Relaxed structures from a DFT study of Co on Zn's site in ZnO (P63mc)

They can include metastable forms and reference structures, such as a clean host or a free molecule. Learned potentials proposed many of the starting structures, and made any amorphous part.

A periodic cell (CoO36Zn35, charge +1, atomic moments summing to 3.9 μB), relaxed in r2SCAN:
72
Lattice="9.7064 0 0 4.8532 8.406 0 0 0 10.4233" pbc="T T T"
Zn 3.27 1.891 0.002
Zn 6.454 1.884 0.005
Co 9.704 1.867 0.004
Zn 11.365 4.687 0.003
Zn 12.95 7.443 0.006
Zn 9.714 7.475 0.008
O 9.683 1.854 1.892
O 3.228 1.867 1.968
O 6.471 1.866 1.97
O 4.858 4.67 1.966
O 8.095 4.663 1.958
O 11.323 4.659 1.97
O 6.472 7.478 1.958
O 9.708 7.469 1.978
O 12.944 7.47 1.972
Zn 1.627 0.923 2.609
Zn 4.847 0.93 2.611
Zn 8.051 0.911 2.628
Zn 3.243 3.735 2.612
Zn 6.469 3.736 2.61
Zn 9.703 3.747 2.612
Zn 4.857 6.532 2.609
Zn 8.088 6.534 2.607
Zn 11.322 6.53 2.613
O 1.616 0.942 4.571
O 4.862 0.942 4.583
O 8.102 0.941 4.584
O 3.245 3.739 4.584
O 6.485 3.737 4.582
O 9.715 3.728 4.574
O 4.863 6.546 4.582
O 8.098 6.541 4.58
O 11.338 6.539 4.585
Zn 3.243 1.873 5.207
Zn 6.479 1.875 5.216
Zn 9.715 1.872 5.226
Zn 4.867 4.676 5.202
Zn 8.1 4.676 5.208
Zn 11.335 4.673 5.209
Zn 6.483 7.476 5.207
Zn 9.719 7.478 5.202
Zn 12.953 7.474 5.216
O 3.232 1.863 7.192
O 6.48 1.86 7.202
O 9.703 1.864 7.208
O 4.857 4.669 7.182
O 8.096 4.666 7.194
O 11.321 4.665 7.195
O 6.474 7.475 7.192
O 9.709 7.471 7.182
O 12.942 7.48 7.203
Zn 1.621 0.928 7.791
Zn 4.851 0.927 7.804
Zn 8.085 0.929 7.815
Zn 3.242 3.736 7.803
Zn 6.468 3.735 7.805
Zn 9.706 3.737 7.793
Zn 4.854 6.531 7.805
Zn 8.094 6.537 7.801
Zn 11.319 6.536 7.805
O 4.86 0.933 9.788
O 1.564 1.01 9.809
O 3.25 3.741 9.784
O 6.493 3.737 9.786
O 9.749 3.652 9.813
O 8.097 6.54 9.787
O 11.328 6.542 9.789
O 4.868 6.552 9.786
O 8.152 0.966 9.856
Zn 4.874 4.679 10.415
Zn 8.096 4.677 10.416
Zn 6.482 7.473 10.415

A periodic cell (CoO36Zn35, charge +3), relaxed in r2SCAN:
72
Lattice="9.7064 0 0 4.8532 8.406 0 0 0 10.4233" pbc="T T T"
Zn 3.279 1.912 0.003
Zn 6.47 7.42 0.002
Zn 9.706 7.474 0.009
O 9.709 1.845 1.753
O 6.477 1.865 1.948
O 8.099 4.653 1.943
O 11.323 4.654 1.944
O 12.943 7.472 1.948
O 3.229 1.868 1.952
O 4.857 4.671 1.957
O 6.47 7.478 1.951
O 9.706 7.468 1.973
Zn 1.671 0.903 2.618
Zn 4.851 0.926 2.616
Zn 8.028 0.894 2.618
Zn 3.247 3.739 2.617
Zn 6.462 3.736 2.614
Zn 9.71 3.786 2.618
Zn 4.853 6.53 2.616
Zn 8.091 6.531 2.614
Zn 11.317 6.53 2.613
O 1.611 0.941 4.556
O 4.856 0.943 4.582
O 8.104 0.941 4.554
O 3.238 3.736 4.583
O 6.484 3.734 4.58
O 9.711 3.723 4.557
O 4.86 6.55 4.582
O 8.09 6.538 4.582
O 11.335 6.535 4.581
Zn 3.241 1.873 5.208
Zn 6.474 1.873 5.206
Zn 9.711 1.868 5.207
Zn 4.864 4.676 5.193
Zn 8.092 4.675 5.206
Zn 11.334 4.672 5.206
Zn 6.477 7.472 5.21
Zn 9.715 7.477 5.197
Zn 12.947 7.47 5.207
O 3.213 1.86 7.204
O 6.478 1.858 7.201
O 9.698 1.858 7.191
O 4.852 4.671 7.172
O 8.099 4.66 7.201
O 11.306 4.656 7.2
O 6.47 7.491 7.207
O 9.707 7.472 7.174
O 12.938 7.484 7.201
Zn 9.7 3.725 7.745
Zn 1.608 0.937 7.765
Zn 4.845 0.925 7.777
Zn 8.081 0.931 7.755
Zn 3.244 3.742 7.779
Zn 6.457 3.738 7.778
Zn 4.851 6.528 7.781
Zn 8.096 6.542 7.777
Zn 11.313 6.537 7.776
O 4.848 0.936 9.776
O 9.725 3.54 9.829
O 3.238 3.74 9.765
O 6.483 3.735 9.764
O 8.094 6.543 9.771
O 11.32 6.535 9.773
O 4.855 6.558 9.769
O 8.22 1.024 9.857
O 1.461 1.063 9.871
Zn 6.42 1.908 10.422
Co 9.687 1.866 10.413
Zn 4.862 4.679 10.412
Zn 8.043 4.696 10.417
Zn 11.374 4.688 10.417
Zn 12.942 7.417 10.42

A periodic cell (CoO36Zn35, charge +3, atomic moments summing to 3.8 μB), relaxed in r2SCAN:
72
Lattice="9.7064 0 0 4.8532 8.406 0 0 0 10.4233" pbc="T T T"
Zn 3.281 1.895 0.001
Zn 6.441 1.89 0.003
Co 9.713 1.869 0.014
Zn 8.057 4.693 0.006
Zn 11.37 4.693 0.001
Zn 6.48 7.428 0.005
Zn 12.949 7.434 0.004
Zn 9.716 7.476 0.016
O 9.711 1.866 1.846
O 3.23 1.867 1.961
O 6.482 1.865 1.964
O 4.857 4.671 1.966
O 8.096 4.661 1.966
O 11.324 4.662 1.962
O 6.471 7.479 1.964
O 9.708 7.469 1.986
O 12.949 7.48 1.964
Zn 1.664 0.913 2.622
Zn 4.855 0.933 2.609
Zn 8.053 0.912 2.622
Zn 3.248 3.739 2.611
Zn 6.466 3.738 2.611
Zn 9.713 3.782 2.623
Zn 4.856 6.53 2.61
Zn 8.093 6.537 2.612
Zn 11.328 6.537 2.609
O 1.61 0.942 4.575
O 4.857 0.94 4.583
O 8.105 0.943 4.574
O 3.239 3.737 4.586
O 6.481 3.735 4.586
O 9.711 3.724 4.575
O 4.859 6.546 4.585
O 8.091 6.537 4.587
O 11.333 6.535 4.584
Zn 3.241 1.871 5.21
Zn 6.474 1.868 5.212
Zn 9.71 1.868 5.236
Zn 4.861 4.673 5.2
Zn 8.092 4.67 5.213
Zn 11.33 4.67 5.212
Zn 6.476 7.471 5.211
Zn 9.715 7.475 5.202
Zn 12.946 7.472 5.212
O 3.232 1.862 7.198
O 6.485 1.863 7.199
O 9.711 1.867 7.222
O 4.861 4.673 7.176
O 8.104 4.665 7.2
O 11.321 4.665 7.199
O 6.478 7.483 7.199
O 9.712 7.472 7.176
O 12.947 7.482 7.199
Zn 1.628 0.931 7.786
Zn 4.856 0.927 7.799
Zn 8.087 0.93 7.787
Zn 3.248 3.738 7.795
Zn 6.467 3.737 7.798
Zn 9.712 3.74 7.785
Zn 4.856 6.529 7.8
Zn 8.1 6.54 7.799
Zn 11.322 6.539 7.799
O 4.858 0.932 9.784
O 1.515 1.004 9.847
O 8.2 1 9.848
O 9.717 3.608 9.846
O 3.236 3.736 9.776
O 6.487 3.733 9.778
O 8.103 6.543 9.783
O 11.328 6.542 9.785
O 4.861 6.551 9.779
Zn 4.863 4.673 10.413

A periodic cell (CoO36Zn35, charge -1, atomic moments summing to 2.3 μB), relaxed in r2SCAN:
72
Lattice="9.7064 0 0 4.8532 8.406 0 0 0 10.4233" pbc="T T T"
O 3.239 1.867 1.973
O 6.474 1.867 1.972
O 9.709 1.866 1.974
O 4.855 4.669 1.974
O 8.091 4.669 1.974
O 11.326 4.669 1.975
O 6.474 7.47 1.973
O 9.709 7.472 1.974
O 12.944 7.47 1.973
Zn 1.619 0.931 2.602
Zn 4.855 0.932 2.606
Zn 8.09 0.932 2.601
Zn 3.236 3.734 2.606
Zn 6.471 3.734 2.605
Zn 9.707 3.732 2.603
Zn 4.853 6.535 2.606
Zn 8.09 6.536 2.605
Zn 11.324 6.535 2.606
O 1.623 0.936 4.579
O 4.86 0.937 4.581
O 8.097 0.936 4.578
O 3.241 3.737 4.581
O 6.478 3.739 4.581
O 9.712 3.736 4.581
O 4.86 6.54 4.581
O 8.096 6.54 4.581
O 11.331 6.539 4.582
Zn 3.242 1.87 5.208
Zn 6.481 1.872 5.208
Zn 9.714 1.871 5.213
Zn 4.861 4.672 5.208
Zn 8.097 4.674 5.209
Zn 11.33 4.672 5.21
Zn 6.479 7.475 5.208
Zn 9.714 7.475 5.208
Zn 12.949 7.475 5.209
O 3.24 1.868 7.186
O 6.476 1.868 7.186
O 9.711 1.867 7.19
O 4.856 4.67 7.185
O 8.093 4.67 7.186
O 11.326 4.669 7.188
O 6.475 7.471 7.185
O 9.711 7.472 7.186
O 12.945 7.472 7.187
Zn 1.623 0.931 7.817
Zn 4.856 0.933 7.814
Zn 8.091 0.932 7.819
Zn 3.237 3.735 7.816
Zn 6.472 3.735 7.815
Zn 9.707 3.735 7.819
Zn 4.855 6.536 7.815
Zn 8.092 6.537 7.816
Zn 11.325 6.536 7.816
O 1.632 0.934 9.792
O 4.863 0.938 9.791
O 8.098 0.936 9.795
O 3.242 3.738 9.792
O 6.479 3.74 9.791
O 9.713 3.739 9.795
O 4.862 6.54 9.791
O 8.099 6.541 9.791
O 11.332 6.541 9.793
Zn 3.248 1.872 10.42
Zn 6.482 1.874 10.419
Co 9.722 1.869 10.417
Zn 4.862 4.673 10.42
Zn 8.096 4.675 10.421
Zn 11.331 4.674 10.421
Zn 6.482 7.472 10.42
Zn 9.716 7.477 10.421
Zn 12.952 7.474 10.42

A periodic cell (CoO36Zn35, atomic moments summing to 2.9 μB), relaxed in r2SCAN:
72
Lattice="9.7064 0 0 4.8532 8.406 0 0 0 10.4233" pbc="T T T"
O 3.239 1.867 1.975
O 6.471 1.867 1.974
O 9.709 1.865 1.979
O 4.854 4.668 1.975
O 8.089 4.669 1.974
O 11.326 4.669 1.975
O 6.474 7.467 1.974
O 9.708 7.471 1.976
O 12.943 7.468 1.974
Zn 1.618 0.93 2.6
Zn 4.854 0.931 2.607
Zn 8.089 0.931 2.599
Zn 3.235 3.733 2.606
Zn 6.47 3.733 2.606
Zn 9.706 3.733 2.601
Zn 4.853 6.535 2.606
Zn 8.09 6.534 2.606
Zn 11.324 6.535 2.606
O 1.625 0.938 4.579
O 4.863 0.939 4.583
O 8.1 0.939 4.578
O 3.244 3.739 4.582
O 6.481 3.741 4.581
O 9.715 3.737 4.579
O 4.864 6.541 4.581
O 8.1 6.542 4.582
O 11.334 6.541 4.582
Zn 3.244 1.872 5.208
Zn 6.484 1.874 5.207
Zn 9.717 1.872 5.214
Zn 4.864 4.674 5.207
Zn 8.1 4.676 5.207
Zn 11.332 4.673 5.208
Zn 6.484 7.477 5.207
Zn 9.718 7.477 5.208
Zn 12.954 7.477 5.207
O 3.236 1.866 7.186
O 6.474 1.866 7.185
O 9.709 1.866 7.191
O 4.854 4.667 7.185
O 8.089 4.668 7.185
O 11.323 4.667 7.186
O 6.473 7.469 7.185
O 9.708 7.471 7.186
O 12.943 7.47 7.185
Zn 1.619 0.928 7.818
Zn 4.854 0.932 7.815
Zn 8.088 0.929 7.818
Zn 3.234 3.733 7.816
Zn 6.469 3.733 7.815
Zn 9.704 3.734 7.818
Zn 4.853 6.534 7.814
Zn 8.09 6.534 7.815
Zn 11.324 6.534 7.815
O 1.633 0.934 9.793
O 4.864 0.938 9.792
O 8.094 0.934 9.793
O 3.244 3.739 9.792
O 6.478 3.74 9.791
O 9.715 3.745 9.793
O 4.864 6.539 9.79
O 8.1 6.541 9.791
O 11.334 6.542 9.793
Zn 3.248 1.873 10.421
Zn 6.482 1.875 10.42
Co 9.718 1.873 10.417
Zn 4.862 4.673 10.421
Zn 8.095 4.675 10.421
Zn 11.335 4.676 10.421
Zn 6.482 7.472 10.421
Zn 9.717 7.476 10.422
Zn 12.955 7.474 10.42

A periodic cell (CoO36Zn35, charge +2, atomic moments summing to 4.8 μB), relaxed in r2SCAN:
72
Lattice="9.7064 0 0 4.8532 8.406 0 0 0 10.4233" pbc="T T T"
Zn 3.28 1.896 0.004
Zn 6.458 1.897 0.005
Co 9.72 1.874 0.003
Zn 8.073 4.694 0.006
Zn 11.369 4.695 0.003
Zn 6.489 7.444 0.003
Zn 9.726 7.481 0.012
Zn 12.961 7.452 0.003
O 9.701 1.858 1.852
O 3.223 1.86 1.964
O 6.474 1.861 1.966
O 4.85 4.666 1.962
O 8.091 4.66 1.966
O 11.314 4.655 1.962
O 6.467 7.476 1.962
O 9.706 7.467 1.979
O 12.941 7.474 1.963
Zn 1.641 0.91 2.626
Zn 4.847 0.927 2.616
Zn 8.053 0.91 2.626
Zn 3.239 3.733 2.615
Zn 6.461 3.735 2.617
Zn 9.701 3.76 2.625
Zn 4.851 6.527 2.612
Zn 8.087 6.533 2.616
Zn 11.319 6.529 2.613
O 1.618 0.944 4.574
O 4.866 0.945 4.583
O 8.11 0.945 4.574
O 3.242 3.739 4.584
O 6.485 3.741 4.585
O 9.718 3.729 4.575
O 8.098 6.542 4.584
O 11.343 6.541 4.582
O 4.866 6.551 4.582
Zn 3.249 1.875 5.211
Zn 6.484 1.877 5.214
Zn 9.719 1.873 5.231
Zn 4.864 4.679 5.195
Zn 8.099 4.676 5.213
Zn 11.337 4.677 5.212
Zn 6.484 7.475 5.212
Zn 9.723 7.479 5.199
Zn 12.957 7.477 5.214
O 3.225 1.855 7.199
O 6.477 1.857 7.201
O 9.705 1.86 7.212
O 4.852 4.665 7.175
O 8.097 4.66 7.201
O 11.314 4.659 7.199
O 6.47 7.476 7.199
O 9.706 7.466 7.176
O 12.939 7.476 7.2
Zn 1.618 0.923 7.791
Zn 4.85 0.919 7.8
Zn 8.083 0.925 7.793
Zn 3.24 3.732 7.797
Zn 6.46 3.733 7.799
Zn 9.704 3.73 7.79
Zn 4.849 6.523 7.8
Zn 8.092 6.534 7.799
Zn 11.314 6.534 7.8
O 4.867 0.941 9.788
O 1.537 1.002 9.838
O 8.187 1 9.842
O 9.726 3.631 9.835
O 3.242 3.74 9.778
O 6.491 3.742 9.78
O 8.11 6.547 9.785
O 11.34 6.547 9.787
O 4.869 6.556 9.78
Zn 4.868 4.681 10.412

A periodic cell (CoO70Zn69, charge +1, atomic moments summing to 3.8 μB), relaxed in r2SCAN:
140
Lattice="9.7064 5.604 -5.2116 3.2355 11.208 5.2116 11.3242 -2.802 5.2116" pbc="T T T"
O 9.705 7.451 -3.334
O 8.098 4.675 -3.247
O 11.321 4.675 -3.247
Zn 6.474 3.734 -2.613
Zn 9.711 3.727 -2.601
Zn 8.074 6.522 -2.594
Zn 11.341 6.522 -2.599
O 1.56 0.993 -0.592
O 6.475 3.741 -0.639
O 9.711 3.741 -0.628
O 12.943 3.739 -0.63
O 16.187 3.74 -0.637
O 8.101 6.545 -0.638
O 11.321 6.546 -0.641
O 14.559 6.541 -0.639
O 9.711 9.331 -0.644
O 12.945 9.345 -0.635
O 11.324 12.143 -0.642
Zn 3.259 1.89 0.004
Zn 6.475 1.873 -0.011
Zn 9.708 1.872 -0.001
Zn 12.946 1.872 0.003
Zn 4.862 4.676 -0.009
Zn 8.092 4.671 0.002
Zn 11.329 4.675 0.005
Zn 14.559 4.676 -0.009
Zn 17.763 4.693 0.011
Zn 6.474 7.474 0.001
Zn 9.712 7.475 0.018
Zn 12.949 7.481 0
Zn 16.172 7.481 -0.009
Zn 8.098 10.277 0.005
Zn 11.331 10.278 -0.002
Zn 14.565 10.281 -0.005
Zn 12.942 13.075 -0.014
O 4.846 -0.933 1.974
O 3.223 1.87 1.97
O 6.465 1.869 1.966
O 9.707 1.867 1.983
O 12.941 1.869 1.987
O 16.184 1.871 1.968
O 1.607 4.651 1.962
O 4.85 4.668 1.965
O 8.089 4.671 1.974
O 11.325 4.674 1.979
O 14.565 4.672 1.971
O 17.808 4.674 1.979
O 6.471 7.472 1.974
O 9.706 7.472 1.986
O 12.945 7.474 1.975
O 16.182 7.473 1.972
O 19.42 7.456 1.966
O 8.093 10.274 1.979
O 11.326 10.276 1.973
O 14.563 10.277 1.976
O 17.799 10.266 1.972
O 9.71 13.08 1.968
O 12.944 13.079 1.967
O 16.176 13.077 1.972
Zn 4.851 0.934 2.596
Zn 8.079 0.937 2.59
Zn 11.323 0.938 2.571
Zn 14.57 0.941 2.597
Zn 3.239 3.74 2.605
Zn 6.468 3.737 2.595
Zn 9.705 3.74 2.598
Zn 12.947 3.745 2.6
Zn 16.177 3.737 2.601
Zn 4.852 6.535 2.594
Zn 8.085 6.536 2.607
Zn 11.33 6.543 2.609
Zn 14.563 6.542 2.604
Zn 17.791 6.547 2.618
Zn 21.028 6.537 2.608
Zn 6.475 9.336 2.598
Zn 9.714 9.342 2.609
Zn 12.945 9.343 2.604
Zn 16.179 9.342 2.609
Zn 19.41 9.332 2.606
Zn 8.099 12.142 2.601
Zn 11.328 12.142 2.6
Zn 14.561 12.142 2.608
Zn 17.789 12.134 2.602
Zn 16.176 14.937 2.605
O 9.757 -1.811 4.623
O 11.323 0.839 4.585
O 8.092 0.936 4.573
O 14.555 0.938 4.575
O 6.473 3.739 4.572
O 9.715 3.717 4.579
O 12.935 3.719 4.58
O 16.183 3.738 4.575
O 4.853 6.544 4.571
O 8.087 6.536 4.583
O 11.328 6.537 4.588
O 14.562 6.536 4.585
O 17.8 6.542 4.591
O 9.708 9.344 4.588
O 12.946 9.343 4.587
O 16.182 9.34 4.592
O 19.418 9.342 4.584
O 3.235 9.354 4.57
O 6.461 9.356 4.578
O 8.079 12.146 4.58
O 11.326 12.144 4.581
O 14.562 12.144 4.591
O 17.795 12.141 4.585
O 21.04 12.16 4.573
Co 11.321 -0.945 5.199
Zn 9.693 1.869 5.208
Zn 12.951 1.869 5.207
Zn 8.09 4.666 5.204
Zn 11.322 4.671 5.208
Zn 14.562 4.666 5.201
Zn 6.469 7.473 5.204
Zn 9.704 7.471 5.207
Zn 12.946 7.475 5.209
Zn 16.179 7.472 5.217
Zn 4.85 10.261 5.208
Zn 8.09 10.274 5.208
Zn 11.329 10.277 5.209
Zn 14.564 10.275 5.209
Zn 17.801 10.275 5.218
Zn 21.036 10.279 5.201
Zn 19.41 13.078 5.201
Zn 22.65 13.059 5.209
O 11.321 4.661 7.185
O 14.554 4.662 7.178
O 9.7 7.468 7.187
O 12.939 7.479 7.199
O 16.175 7.477 7.204
O 11.328 10.27 7.199
O 14.558 10.27 7.202
O 17.79 10.272 7.206
Zn 12.939 3.726 7.804
Zn 11.315 6.53 7.8
Zn 14.555 6.525 7.799
Zn 9.697 9.335 7.802
Zn 12.937 9.338 7.799
Zn 16.178 9.337 7.798

A periodic cell (CoO70Zn69, atomic moments summing to 2.9 μB), relaxed in r2SCAN:
140
Lattice="9.7064 5.604 -5.2116 3.2355 11.208 5.2116 11.3242 -2.802 5.2116" pbc="T T T"
O 8.093 4.671 -3.237
O 11.324 4.667 -3.236
O 9.706 7.471 -3.24
Zn 6.475 3.739 -2.608
Zn 9.708 3.735 -2.603
Zn 8.091 6.538 -2.608
Zn 11.319 6.533 -2.607
O 1.613 0.931 -0.629
O 6.477 3.739 -0.631
O 9.712 3.738 -0.625
O 12.943 3.736 -0.625
O 16.179 3.738 -0.635
O 8.094 6.54 -0.628
O 11.326 6.538 -0.627
O 14.56 6.539 -0.636
O 9.707 9.341 -0.627
O 12.942 9.341 -0.635
O 11.325 12.142 -0.636
Zn 3.231 1.866 -0.006
Zn 6.475 1.871 -0.005
Zn 9.711 1.871 0.005
Zn 12.946 1.871 0.011
Zn 4.859 4.672 -0.004
Zn 8.094 4.674 0.003
Zn 11.328 4.673 0.01
Zn 14.564 4.673 -0.002
Zn 17.797 4.672 -0.004
Zn 6.477 7.474 0.003
Zn 9.711 7.474 0.007
Zn 12.945 7.475 -0.002
Zn 16.177 7.473 -0.004
Zn 8.093 10.276 0.01
Zn 11.327 10.276 -0.003
Zn 14.56 10.275 -0.004
Zn 12.943 13.075 -0.004
O 4.849 -0.937 1.973
O 3.23 1.864 1.973
O 6.467 1.866 1.973
O 9.702 1.865 1.98
O 12.94 1.867 1.985
O 16.18 1.87 1.976
O 1.613 4.666 1.973
O 4.849 4.668 1.973
O 8.084 4.668 1.979
O 11.322 4.669 1.986
O 14.563 4.671 1.976
O 17.798 4.672 1.975
O 6.466 7.47 1.979
O 9.705 7.471 1.984
O 12.945 7.474 1.977
O 16.181 7.474 1.976
O 19.411 7.471 1.976
O 8.087 10.274 1.986
O 11.327 10.277 1.976
O 14.563 10.276 1.976
O 17.794 10.273 1.976
O 9.709 13.079 1.976
O 12.945 13.078 1.976
O 16.177 13.075 1.976
Zn 4.849 0.932 2.596
Zn 8.082 0.931 2.6
Zn 11.319 0.931 2.605
Zn 14.563 0.936 2.606
Zn 3.231 3.733 2.597
Zn 6.465 3.733 2.6
Zn 9.7 3.732 2.603
Zn 12.945 3.738 2.605
Zn 16.181 3.737 2.603
Zn 4.847 6.534 2.599
Zn 8.083 6.535 2.603
Zn 11.327 6.539 2.605
Zn 14.564 6.539 2.603
Zn 17.796 6.538 2.609
Zn 21.026 6.533 2.604
Zn 6.465 9.337 2.603
Zn 9.71 9.341 2.605
Zn 12.945 9.342 2.604
Zn 16.178 9.34 2.609
Zn 19.409 9.338 2.607
Zn 8.091 12.145 2.605
Zn 11.327 12.145 2.604
Zn 14.56 12.142 2.61
Zn 17.792 12.139 2.607
Zn 16.175 14.94 2.608
O 9.707 -1.867 4.581
O 8.086 0.934 4.578
O 11.32 0.932 4.582
O 14.563 0.935 4.583
O 6.468 3.735 4.578
O 9.702 3.734 4.58
O 12.944 3.736 4.583
O 16.183 3.738 4.581
O 4.851 6.536 4.577
O 8.085 6.536 4.58
O 11.325 6.538 4.583
O 14.565 6.54 4.581
O 17.8 6.541 4.587
O 3.234 9.337 4.578
O 6.468 9.337 4.581
O 9.708 9.341 4.583
O 12.947 9.343 4.582
O 16.182 9.343 4.588
O 19.414 9.341 4.586
O 8.09 12.144 4.583
O 11.329 12.145 4.581
O 14.564 12.144 4.589
O 17.797 12.144 4.586
O 21.033 12.143 4.576
Co 11.324 -0.934 5.204
Zn 9.702 1.867 5.208
Zn 12.939 1.865 5.206
Zn 8.083 4.668 5.208
Zn 11.321 4.667 5.206
Zn 14.565 4.672 5.206
Zn 6.467 7.469 5.208
Zn 9.704 7.471 5.207
Zn 12.946 7.474 5.207
Zn 16.182 7.475 5.216
Zn 4.85 10.27 5.207
Zn 8.085 10.273 5.206
Zn 11.328 10.277 5.207
Zn 14.564 10.276 5.217
Zn 17.8 10.277 5.222
Zn 21.035 10.277 5.21
Zn 19.418 13.08 5.21
Zn 22.651 13.077 5.206
O 11.319 4.667 7.185
O 14.556 4.668 7.184
O 9.702 7.47 7.186
O 12.939 7.471 7.185
O 16.172 7.471 7.191
O 11.322 10.273 7.184
O 14.553 10.272 7.193
O 17.792 10.274 7.197
Zn 12.938 3.733 7.808
Zn 11.321 6.535 7.809
Zn 14.554 6.534 7.811
Zn 9.704 9.338 7.808
Zn 12.935 9.336 7.815
Zn 16.171 9.338 7.817

A periodic cell (CoO36Zn35, charge +2, net moment 5 μB), relaxed in HSE06:
72
Lattice="9.7064 0 0 4.8532 8.406 0 0 0 10.4233" pbc="T T T"
Zn 3.294 1.908 0.015
Zn 6.43 1.906 0.014
Co 9.712 1.868 0.004
Zn 8.04 4.7 0.015
Zn 11.388 4.698 0.015
Zn 6.474 7.412 0.014
Zn 12.955 7.414 0.014
Zn 9.715 7.475 0.017
O 9.71 1.867 1.808
O 3.233 1.868 1.965
O 6.48 1.869 1.965
O 4.857 4.67 1.965
O 8.095 4.665 1.965
O 11.326 4.664 1.965
O 6.472 7.476 1.964
O 9.711 7.472 1.982
O 12.949 7.476 1.965
Zn 1.682 0.897 2.629
Zn 4.856 0.929 2.618
Zn 8.029 0.897 2.631
Zn 3.247 3.74 2.619
Zn 6.465 3.74 2.619
Zn 9.709 3.805 2.629
Zn 4.857 6.527 2.618
Zn 8.096 6.539 2.619
Zn 11.324 6.539 2.618
O 1.616 0.94 4.572
O 4.86 0.941 4.586
O 8.103 0.94 4.572
O 3.239 3.736 4.586
O 6.481 3.736 4.586
O 9.713 3.728 4.572
O 4.86 6.543 4.585
O 8.092 6.537 4.587
O 11.335 6.537 4.586
Zn 3.247 1.874 5.211
Zn 6.473 1.875 5.212
Zn 9.713 1.87 5.21
Zn 4.86 4.673 5.201
Zn 8.09 4.675 5.212
Zn 11.337 4.674 5.212
Zn 6.478 7.467 5.212
Zn 9.715 7.475 5.202
Zn 12.951 7.467 5.212
O 3.232 1.861 7.205
O 6.481 1.862 7.206
O 9.71 1.866 7.2
O 4.857 4.669 7.183
O 8.101 4.666 7.206
O 11.319 4.666 7.205
O 6.477 7.48 7.205
O 9.711 7.471 7.183
O 12.945 7.479 7.205
Zn 1.623 0.931 7.747
Zn 8.09 0.931 7.747
Zn 9.71 3.736 7.747
Zn 4.856 0.923 7.796
Zn 3.246 3.739 7.794
Zn 6.467 3.739 7.794
Zn 4.857 6.528 7.794
Zn 8.101 6.542 7.795
Zn 11.319 6.541 7.796
O 4.86 0.934 9.792
O 1.494 1.017 9.85
O 8.222 1.01 9.85
O 9.717 3.583 9.848
O 3.238 3.736 9.781
O 6.484 3.736 9.782
O 4.861 6.546 9.782
O 8.099 6.542 9.791
O 11.329 6.541 9.792
Zn 4.861 4.673 10.416

A periodic cell (CoO36Zn35, charge +1, net moment 4 μB), relaxed in HSE06:
72
Lattice="9.7064 0 0 4.8532 8.406 0 0 0 10.4233" pbc="T T T"
Zn 3.263 1.893 0.005
Zn 6.453 1.887 0.008
Zn 8.084 4.685 -0.001
Zn 11.361 4.679 0.005
Zn 12.951 7.444 0.008
Zn 9.717 7.476 0.009
O 9.694 1.858 1.859
O 3.226 1.867 1.971
O 6.471 1.867 1.973
O 4.859 4.67 1.969
O 8.096 4.663 1.964
O 11.322 4.658 1.971
O 6.471 7.478 1.963
O 9.71 7.471 1.98
O 12.944 7.468 1.973
Zn 1.629 0.922 2.61
Zn 4.848 0.932 2.613
Zn 8.059 0.914 2.617
Zn 3.245 3.738 2.612
Zn 6.47 3.737 2.612
Zn 9.704 3.748 2.61
Zn 4.857 6.532 2.611
Zn 8.09 6.536 2.605
Zn 11.323 6.53 2.614
O 1.615 0.942 4.573
O 4.86 0.939 4.588
O 8.098 0.937 4.576
O 3.242 3.738 4.585
O 6.482 3.736 4.586
O 9.714 3.728 4.573
O 4.861 6.545 4.586
O 8.092 6.538 4.581
O 11.333 6.538 4.588
Zn 3.243 1.873 5.206
Zn 6.477 1.872 5.214
Zn 9.709 1.868 5.214
Zn 4.863 4.674 5.202
Zn 8.097 4.673 5.208
Zn 11.334 4.671 5.207
Zn 6.479 7.475 5.208
Zn 9.713 7.474 5.203
Zn 12.95 7.472 5.214
O 3.234 1.865 7.194
O 6.481 1.863 7.204
O 9.704 1.864 7.201
O 4.859 4.67 7.183
O 8.102 4.666 7.197
O 11.324 4.666 7.194
O 6.476 7.481 7.196
O 9.711 7.471 7.184
O 12.946 7.478 7.204
Zn 1.623 0.936 7.787
Zn 4.854 0.928 7.805
Zn 8.088 0.93 7.798
Zn 3.245 3.738 7.805
Zn 6.471 3.739 7.805
Zn 9.713 3.735 7.786
Zn 4.859 6.532 7.805
Zn 8.096 6.54 7.801
Zn 11.322 6.537 7.805
O 4.857 0.937 9.794
O 1.55 1.001 9.819
O 9.732 3.64 9.819
O 3.252 3.743 9.789
O 6.494 3.735 9.789
O 8.101 6.543 9.789
O 11.332 6.536 9.794
O 4.866 6.553 9.789
O 8.169 0.978 9.852
Co 9.709 1.867 10.408
Zn 4.874 4.679 10.417
Zn 6.482 7.457 10.422
